Crystal record: NaScZr2O6 (Fm-3m)

This crystal was derived from NaLaHf2O6 (Fm-3m) by replacing Hf by Zr, then replacing La by Sc.

The geometry is from PBE (VASP, 520 eV cutoff) under symmetry constraints. Values from the machine-learned potential MACE-MPA-0 follow a separate relaxation.

Computing times, on virtual CPUs of a shared server
Method | k-points | Work | Runs | Total CPU time
PBE (VASP) | 7×7×7 | 6 cells of 10 atoms, relaxed | 33 | 3.9 h
MACE-MPA-0 | n/a | 6 cells of 10 atoms, relaxed, some with phonons and elastic constants | 57 | 0.4 min
This crystal was computed as one of a series. A total includes any relaxation, mostly from another method's geometry, and further runs for band edges, spin states, other properties or references, whose cells and meshes can differ.

A machine-learned potential finds that this structure, once disturbed, distorts and gains at least 481 meV per atom.

data_NaScZr2O6
_symmetry_space_group_name_H-M 'Fm-3m'
_symmetry_Int_Tables_number 225
_cell_length_a 8.218
_cell_length_b 8.218
_cell_length_c 8.218
_cell_angle_alpha 90
_cell_angle_beta 90
_cell_angle_gamma 90
loop_
_atom_site_label
_atom_site_fract_x
_atom_site_fract_y
_atom_site_fract_z
O1 0 0.25 0.25
Na1 0 0 0.5
Sc1 0 0 0
Zr1 0.25 0.25 0.25

Zr has 6 O at 2.05 Å.

Band gap (eV): PBE gives 0.92
Formation energy (eV/atom): PBE gives −2.692, MACE-MPA-0 gives −2.777
Volume per atom (Å³): PBE gives 13.88, MACE-MPA-0 gives 14.23
Bulk modulus (GPa): MACE-MPA-0 gives 157

In PBE the gap is direct; the valence edge is mainly O p; the conduction edge is mainly Sc d.

At 0 K, MACE-MPA-0 finds it unstable, with imaginary vibration at the zone centre (down to 319i cm⁻¹).